TiAlCu2 (P4/nmm)

TiAlCu2 was derived from TiNiCu2 (P4/nmm) by replacing Ni by Al.

We optimised the atoms and lattice with plane-wave r2SCAN in our DFT code, keeping the symmetry. For comparison we relaxed it with the hybrid HSE06 (our DFT code) and PBEsol (our DFT code).

Computing times, on virtual CPUs of a shared AMD EPYC server
Method | k-points | One run
r2SCAN (our DFT code) | 11×11×3 | 46 s on 1 CPU
r2SCAN (GPAW) | 11×11×3 | not given
PBEsol (our DFT code) | 11×11×3 | 27 s on 1 CPU
r2SCAN (our DFT code, second run) | 11×11×3 | 19 s on 1 CPU
HSE06 (our DFT code) | 9×9×3 | 38 s on 4 CPUs
One run is the wall time to compute the 8-atom cell from scratch, at fixed geometry with those k-points, plus any analysis of its bands, orbitals and charges, which differs between methods.

The cell's proportions changed by 27% as it relaxed. The resistivity is only the part that phonons cause in a perfect, ordered crystal, by the Boltzmann equation with harmonic phonons and no thermal expansion. In tests, half of 74 compounds measured 1.1 to 2 times r2SCAN's value, or 1.2 to 2.1 times PBEsol's, in part from their defects. A quarter measured more, carbides often several times as much, and a few about a third less than was computed. The mean over directions is the inverse of the mean conductivity, and is near a polycrystal's value. HSE06 tends to make a metal's bands too wide and its moments too large, so a GGA is often nearer to measurement.

The crystal is tetragonal (P4/nmm). Its primitive cell in extended XYZ format, in Å:
8
Lattice="2.9084 0 0 0 2.9084 0 0 0 12.8302" pbc="T T T"
Ti 1.454 0 2.363
Ti 0 1.454 10.467
Al 1.454 0 8.592
Al 0 1.454 4.238
Cu 1.454 0 5.711
Cu 0 1.454 7.119
Cu 1.454 0 12.148
Cu 0 1.454 0.682

Method | Formation energy (eV/atom) | Volume per atom (Å³) | Resistivity from phonons at 300 K (mean over directions), in μΩ cm | Bulk modulus (GPa)
r2SCAN | −0.218 | 13.57 | n/a | n/a
HSE06 | −0.191 | 13.82 | n/a | n/a
PBEsol | −0.209 | 13.39 | 19.0 | 140

It has no band gap in r2SCAN, and the states at the Fermi level are mainly Ti d. It has none in HSE06 either.

A sample of this composition has been made, with a cell that fits Fm-3m (quoted by Guo et al., 2024).

At 0 K, PBEsol finds no imaginary vibration in a supercell of 256 atoms.